Relaxed structures: Mg14SiBi

One point defect at a time was put into Mg14SiBi: Mg vacancy (site 1 of 7); Mg vacancy (site 5 of 7); Mg vacancy (site 6 of 7). The perfect cell has 32 atoms. Its lattice was held, and the atoms relaxed.

Mg14SiBi (Amm2), relaxed in PBE (VASP):
{"group": "Amm2", "cell": {"a": 10.222, "b": 6.487, "c": 10.969}, "sites": [["Bi", "2b", 0.5, 0, 0.6674], ["Mg", "2a", 0, 0, 0.164], ["Mg", "2a", 0, 0, 0.6627], ["Mg", "4c", 0.245, 0, 0.8355], ["Mg", "4c", 0.2572, 0, 0.3319], ["Mg", "4d", 0, 0.2464, 0.4151], ["Mg", "4e", 0.5, 0.2476, 0.9143], ["Mg", "8f", 0.2553, 0.2405, 0.0831], ["Si", "2b", 0.5, 0, 0.1796]]}

A neutral Mg vacancy (site 1 of 7) in Mg14SiBi (Amm2), 32-atom cell, relaxed in PBE (VASP):
{"group": "Pmm2", "cell": {"a": 6.487, "b": 10.222, "c": 10.969}, "sites": [["Bi", "1b", 0, 0.5, 0.6683], ["Bi", "1d", 0.5, 0.5, 0.1649], ["Mg", "1a", 0, 0, 0.6604], ["Mg", "1c", 0.5, 0, 0.1634], ["Mg", "1c", 0.5, 0, 0.6632], ["Mg", "2e", 0.2439, 0, 0.4092], ["Mg", "2e", 0.2503, 0, 0.9178], ["Mg", "2f", 0.2449, 0.5, 0.9176], ["Mg", "2f", 0.2501, 0.5, 0.4122], ["Mg", "2g", 0, 0.2442, 0.8365], ["Mg", "2g", 0, 0.255, 0.3312], ["Mg", "2h", 0.5, 0.2445, 0.335], ["Mg", "2h", 0.5, 0.2567, 0.8333], ["Mg", "4i", 0.2378, 0.2489, 0.0858], ["Mg", "4i", 0.2593, 0.2557, 0.5825], ["Si", "1b", 0, 0.5, 0.1729], ["Si", "1d", 0.5, 0.5, 0.6837]]}

A neutral Mg vacancy (site 5 of 7) in Mg14SiBi (Amm2), 32-atom cell, relaxed in PBE (VASP):
31
Lattice="0 -6.4867 0 10.2223 0 0 0 0 10.9692" pbc="T T T"
Mg 2.552 -1.569 0.838
Mg 7.699 -1.561 0.846
Mg 2.626 -4.917 0.929
Mg 7.616 -4.906 0.949
Si 5.141 -6.357 1.716
Mg 10.204 -3.259 1.774
Mg 0.01 -0.01 1.798
Bi 5.139 -2.894 1.939
Mg 2.466 -3.294 3.595
Mg 7.556 -0.116 3.621
Mg 7.677 -3.269 3.719
Mg 2.617 -0.12 3.66
Mg 5.086 -5.084 4.307
Mg 10.218 -4.916 4.548
Mg 0.021 -1.64 4.568
Mg 4.821 -2.042 5.091
Mg 2.714 -4.553 6.326
Mg 7.574 -4.804 6.374
Mg 7.642 -1.639 6.419
Mg 0.042 -6.469 7.227
Bi 5.024 -6.402 7.333
Mg 0.032 -3.223 7.267
Si 5.198 -3.374 7.636
Mg 7.725 -6.469 9.13
Mg 2.51 -6.435 9.114
Mg 2.655 -3.183 9.08
Mg 7.647 -3.238 9.14
Mg 0.021 -4.836 10.022
Mg 0.023 -1.621 9.97
Mg 5.134 -1.563 10.023
Mg 5.133 -4.835 10.157

A neutral Mg vacancy (site 6 of 7) in Mg14SiBi (Amm2), 32-atom cell, relaxed in PBE (VASP):
31
Lattice="0 -6.4867 0 10.2223 0 0 0 0 10.9692" pbc="T T T"
Mg 2.698 -4.984 0.945
Mg 7.672 -4.984 0.945
Mg 2.627 -1.637 0.938
Mg 7.742 -1.637 0.938
Si 5.185 -0.072 1.554
Mg 0.073 -3.34 1.786
Mg 0.073 -0.075 1.846
Bi 5.185 -3.132 2.064
Mg 2.522 -3.333 3.681
Mg 7.847 -3.333 3.681
Mg 3.256 -0.077 3.696
Mg 7.113 -0.077 3.696
Mg 0.073 -5.032 4.525
Mg 0.073 -1.641 4.54
Mg 5.185 -3.956 5.063
Mg 2.604 -4.985 6.396
Mg 7.765 -4.985 6.396
Mg 2.73 -1.839 6.359
Mg 7.64 -1.839 6.359
Bi 5.185 -0.143 7.24
Mg 0.073 -3.354 7.284
Mg 0.073 -0.145 7.284
Si 5.185 -3.131 7.698
Mg 2.672 -3.327 9.159
Mg 7.697 -3.327 9.159
Mg 2.581 -0.09 9.166
Mg 7.788 -0.09 9.166
Mg 5.185 -4.945 10.049
Mg 0.073 -4.958 10.064
Mg 0.073 -1.725 10.06
Mg 5.185 -1.657 10.119
